Relaxed structures: Fe2CoPt3

The amount of Ni in Fe2CoPt3 was varied, by putting it in place of one Co atom in cells of 48 and 24 atoms. In each cell the atoms and the lattice relaxed.

Fe2CoPt3 (P4/mmm), spin-polarized, relaxed in r2SCAN:
{"group": "P4/mmm", "cell": {"a": 2.706, "c": 22.456}, "sites": [["Co", "2g", 0, 0, 0.4177], ["Fe", "2g", 0, 0, 0.0839], ["Fe", "2g", 0, 0, 0.2516], ["Pt", "1c", 0.5, 0.5, 0], ["Pt", "1d", 0.5, 0.5, 0.5], ["Pt", "2h", 0.5, 0.5, 0.1677], ["Pt", "2h", 0.5, 0.5, 0.3358]]}

Ni substituting for Co in Fe2CoPt3 (P4/mmm), 12.5% Ni, spin-polarized, relaxed in r2SCAN:
{"group": "I4mm", "cell": {"a": 5.435, "c": 44.554}, "sites": [["Co", "2a", 0, 0, 0.2912], ["Co", "2a", 0, 0, 0.7087], ["Co", "2a", 0, 0, 0.7905], ["Co", "4b", 0, 0.5, 0.2089], ["Co", "4b", 0, 0.5, 0.2911], ["Fe", "2a", 0, 0, 0.0421], ["Fe", "2a", 0, 0, 0.1257], ["Fe", "2a", 0, 0, 0.3742], ["Fe", "2a", 0, 0, 0.4581], ["Fe", "2a", 0, 0, 0.542], ["Fe", "2a", 0, 0, 0.6263], ["Fe", "2a", 0, 0, 0.8742], ["Fe", "2a", 0, 0, 0.9581], ["Fe", "4b", 0, 0.5, 0.042], ["Fe", "4b", 0, 0.5, 0.1258], ["Fe", "4b", 0, 0.5, 0.3742], ["Fe", "4b", 0, 0.5, 0.4581], ["Ni", "2a", 0, 0, 0.209], ["Pt", "8c", 0.2493, 0.2493, 0.168], ["Pt", "8c", 0.2497, 0.2497, 0.2498], ["Pt", "8c", 0.2498, 0.2498, 0.584], ["Pt", "8c", 0.2499, 0.2499, 0.832], ["Pt", "8c", 0.25, 0.25, 0.5001], ["Pt", "8c", 0.25, 0.25, 0.9161]]}

Ni substituting for Co in Fe2CoPt3 (P4/mmm), 12.5% Ni, spin-polarized, relaxed in PBEsol:
{"group": "I4mm", "cell": {"a": 5.37, "c": 44.197}, "sites": [["Co", "2a", 0, 0, 0.2908], ["Co", "2a", 0, 0, 0.7089], ["Co", "2a", 0, 0, 0.7905], ["Co", "4b", 0, 0.5, 0.209], ["Co", "4b", 0, 0.5, 0.2909], ["Fe", "2a", 0, 0, 0.0421], ["Fe", "2a", 0, 0, 0.1259], ["Fe", "2a", 0, 0, 0.374], ["Fe", "2a", 0, 0, 0.458], ["Fe", "2a", 0, 0, 0.5421], ["Fe", "2a", 0, 0, 0.6264], ["Fe", "2a", 0, 0, 0.874], ["Fe", "2a", 0, 0, 0.958], ["Fe", "4b", 0, 0.5, 0.0421], ["Fe", "4b", 0, 0.5, 0.1259], ["Fe", "4b", 0, 0.5, 0.374], ["Fe", "4b", 0, 0.5, 0.458], ["Ni", "2a", 0, 0, 0.2093], ["Pt", "8c", 0.2497, 0.2497, 0.75], ["Pt", "8c", 0.2498, 0.2498, 0.168], ["Pt", "8c", 0.2499, 0.2499, 0.5841], ["Pt", "8c", 0.25, 0.25, 0.8319], ["Pt", "8c", 0.25, 0.25, 0], ["Pt", "8c", 0.25, 0.25, 0.416]]}

Ni substituting for Co in Fe2CoPt3 (P4/mmm), 25% Ni, spin-polarized, relaxed in r2SCAN:
24
Lattice="-2.718 2.718 0 -2.718 -2.718 0 2.718 0 22.2733" pbc="T T T"
Pt -1.359 -1.359 0.005
Pt -1.359 1.359 0.005
Fe -2.718 0 1.878
Fe 0 0 1.878
Pt -1.359 -1.359 3.751
Pt -1.359 1.359 3.751
Fe -2.718 0 5.619
Fe 0 0 5.628
Pt -1.359 -1.359 7.492
Pt -1.359 1.359 7.492
Co -2.718 0 9.308
Ni 0 0 9.312
Pt -1.359 -1.359 11.121
Pt -1.359 1.359 11.121
Co 0 0 12.941
Co -2.718 0 12.955
Pt -1.359 -1.359 14.778
Pt -1.359 1.359 14.778
Fe -2.718 0 16.659
Fe 0 0 16.659
Pt -1.359 -1.359 18.532
Pt -1.359 1.359 18.532
Fe -2.718 0 20.405
Fe 0 0 20.405

Ni substituting for Co in Fe2CoPt3 (P4/mmm), 25% Ni, spin-polarized, relaxed in PBEsol:
24
Lattice="-2.6795 2.6795 0 -2.6795 -2.6795 0 2.6795 0 22.1594" pbc="T T T"
Pt -1.34 -1.34 0.003
Pt -1.34 1.34 0.003
Fe -2.68 0 1.867
Fe 0 0 1.869
Pt -1.34 -1.34 3.732
Pt -1.34 1.34 3.732
Fe -2.68 0 5.586
Fe 0 0 5.603
Pt -1.34 -1.34 7.446
Pt -1.34 1.34 7.446
Co -2.68 0 9.265
Ni 0 0 9.274
Pt -1.34 -1.34 11.079
Pt -1.34 1.34 11.079
Co -2.68 0 12.888
Co 0 0 12.869
Pt -1.34 -1.34 14.705
Pt -1.34 1.34 14.705
Fe -2.68 0 16.572
Fe 0 0 16.57
Pt -1.34 -1.34 18.433
Pt -1.34 1.34 18.433
Fe -2.68 0 20.298
Fe 0 0 20.298
